Crystal record: ScGe2NbO8 (I-4m2)

ScGe2NbO8 was modelled from ScSi2NbO8 (I-4m2; itself made from HfSiO4 by substitution) by replacing Si by Ge.

PBEsol: plane-wave DFT (VASP), gave the structure
PBE0: hybrid DFT (VASP), at the PBEsol geometry
MACE-MPA-0+D3(BJ): machine-learned potential, relaxed for itself
mBJ: DFT with a model potential (VASP), at the PBEsol geometry

Computing times, on virtual CPUs of a shared Intel Xeon server
Method | k-points | One run
PBEsol (VASP) | 5×5×5 | 1.7 min on 1 CPU
mBJ (VASP) | 5×5×5 | 13 min on 1 CPU
PBE0 (VASP) | 3×3×3 | 4.2 min on 6 CPUs
MACE-MPA-0+D3(BJ) | n/a | under 1 s on 1 CPU
One run is the wall time to compute the 12-atom cell from scratch, at fixed geometry with those k-points, plus any analysis of its bands, orbitals and charges, which differs between methods.

The crystal is tetragonal (I-4m2). Its primitive cell in POSCAR format:
ScGe2NbO8
1.0
-5.5887 -0.095 0
2.2257 -5.1272 0
1.6815 2.6111 4.6473
O Ge Sc Nb
8 2 1 1
Direct
0.112 0.2958 0.8161
0.0598 0.7558 0.696
0.0598 0.3638 0.304
0.4797 0.2958 0.1839
0.7042 0.5203 0.8161
0.6362 0.9402 0.696
0.2442 0.9402 0.304
0.7042 0.888 0.1839
0.25 0.75 0.5
0.5 0.5 0
0.75 0.25 0.5
0 0 0

Sc has 8 O at 2.10 to 2.32 Å; Nb has 8 O at 2.03 to 2.20 Å; Ge has 4 O at 1.75 Å.

Property | Method and value
Band gap (eV) | PBEsol gives 3.17, PBE0 gives 5.59, mBJ gives 4.10
Formation energy (eV/atom) | PBEsol gives −2.408, MACE-MPA-0+D3(BJ) gives −2.451
Volume per atom (Å³) | PBEsol gives 11.18, MACE-MPA-0+D3(BJ) gives 11.49
Mean static permittivity | PBEsol gives 18.5
Bulk modulus (GPa) | PBEsol gives 207, MACE-MPA-0+D3(BJ) gives 201
Harmonic-mean electron mass (m_e) | PBEsol gives 1.568

In PBEsol the gap is indirect; the valence edge is mainly O p; the conduction edge is mainly Nb d.

At 0 K, PBEsol finds no imaginary vibration at the zone centre.